Relaxed structures: Sb2SeTe2

In Sb2SeTe2, every Sb atom was replaced by Ga or Bi. Each began in the structure of Sb2SeTe2, and the atoms and the lattice relaxed within its symmetry.

Sb2SeTe2 (R3m), relaxed in rev-vdW-DF2 (VASP):
{"group": "R3m", "cell": {"a": 4.237, "c": 29.543}, "sites": [["Sb", "3a", 0, 0, 0.4034], ["Sb", "3a", 0, 0, 0.5995], ["Se", "3a", 0, 0, 0.7872], ["Te", "3a", 0, 0, 0.0029], ["Te", "3a", 0, 0, 0.207]]}

Bi2SeTe2 (R3m), relaxed in rev-vdW-DF2 (VASP):
{"group": "R3m", "cell": {"a": 4.346, "c": 29.937}, "sites": [["Bi", "3a", 0, 0, 0.4016], ["Bi", "3a", 0, 0, 0.5956], ["Se", "3a", 0, 0, 0.212], ["Te", "3a", 0, 0, 0.7937], ["Te", "3a", 0, 0, 0.9971]]}

Ga2SeTe2 (R3m), held on the lattice of Sb2SeTe2, relaxed in rev-vdW-DF2 (VASP):
{"group": "R3m", "cell": {"a": 4.237, "c": 29.533}, "sites": [["Ga", "3a", 0, 0, 0.3968], ["Ga", "3a", 0, 0, 0.6006], ["Se", "3a", 0, 0, 0.2285], ["Te", "3a", 0, 0, 0.7762], ["Te", "3a", 0, 0, 0.9979]]}
